Crystal record: Al6N3P2As (Pmm2)

This crystal was modelled from In6N3P2As (Pmm2; itself made from InP by substitution) by replacing In by Al.

The geometry is from r2SCAN (VASP, 520 eV cutoff) under symmetry constraints. Values from PBEsol (VASP) follow a separate relaxation.

Computing times, on virtual CPUs of a shared AMD EPYC server
Method | k-points | One run
r2SCAN (VASP) | 10×7×3 | 4.1 min on 2 CPUs
PBEsol (VASP) | 10×7×3 | 3 min on 1 CPU
HSE06 (VASP) | 10×8×4 | 59 min on 16 CPUs
One run is the wall time to compute the 12-atom cell from scratch, at fixed geometry with those k-points, plus any analysis of its bands, orbitals and charges, which differs between methods. HSE06 (VASP) takes its exact exchange from every second k-point along each axis.

A machine-learned potential finds that this structure, once disturbed, distorts and gains at least 134 meV per atom. The formation energy's elemental references include orthorhombic P. Optical values are for the mean permittivity over polarisations, from direct transitions, broadened by 0.1 eV or more, and lack excitons, local fields and phonons. They have a k-mesh of their own (20×14×6), which can leave them a few per cent off. Free electrons have Gaussian fillings of 0.2 eV here, and an assumed damping of 0.1 eV. In tests on known metals, the reflectance of orange or red light was typically 5 points off, but up to 30 in coloured ones such as copper and gold. In tests on known crystals, the index and extinction at 193 nm were typically 0.1 off, and at times 0.6. The density of states is a broadened average over interpolated bands, and can be 20% or more from the value at the Fermi level itself.

The crystal is orthorhombic, Pmm2 (No. 25), with a = 3.066 Å, b = 4.742 Å, c = 10.241 Å. Its sites are N 1b (0, 1/2, 0.3102), 1c (1/2, 0, 0.8554), 1b (0, 1/2, 0.9980); P 1c (1/2, 0, 0.1570), 1c (1/2, 0, 0.5052); As 1b (0, 1/2, 0.6692); Al 1a (0, 0, 0.9806), 1a (0, 0, 0.3310), 1d (1/2, 1/2, 0.4340), 1a (0, 0, 0.7177), 1d (1/2, 1/2, 0.8804), 1d (1/2, 1/2, 0.1613).

Property | r2SCAN | PBEsol
Formation energy (eV/atom) | −0.549 | −0.536
Volume per atom (Å³) | 12.41 | 12.40
Reflectance at 589 nm (%) | 20.1 | 24.6
Refractive index at 589 nm | 2.36 | 2.62
Extinction coefficient at 193 nm | 2.56 | 2.54
Density of states within 0.4 eV of E_F (states/eV per atom) | 0.13 | 0.15

It has no band gap in r2SCAN. It has none in HSE06 either.